Relaxed structures: CsAlSeTe

In CsAlSeTe, every Al atom was replaced by Sc, Ga or In. Each began in the structure of CsAlSeTe, and the atoms and the lattice relaxed within its symmetry.

CsScSeTe (Fmmm), held on the lattice of CsAlSeTe, relaxed in PBE (VASP):
{"group": "Fmmm", "cell": {"a": 6.994, "b": 12.421, "c": 13.161}, "sites": [["Cs", "8f", 0.25, 0.25, 0.25], ["Sc", "8g", 0.239, 0, 0.5], ["Se", "8i", 0, 0, 0.3511], ["Te", "8h", 0, 0.1704, 0]]}
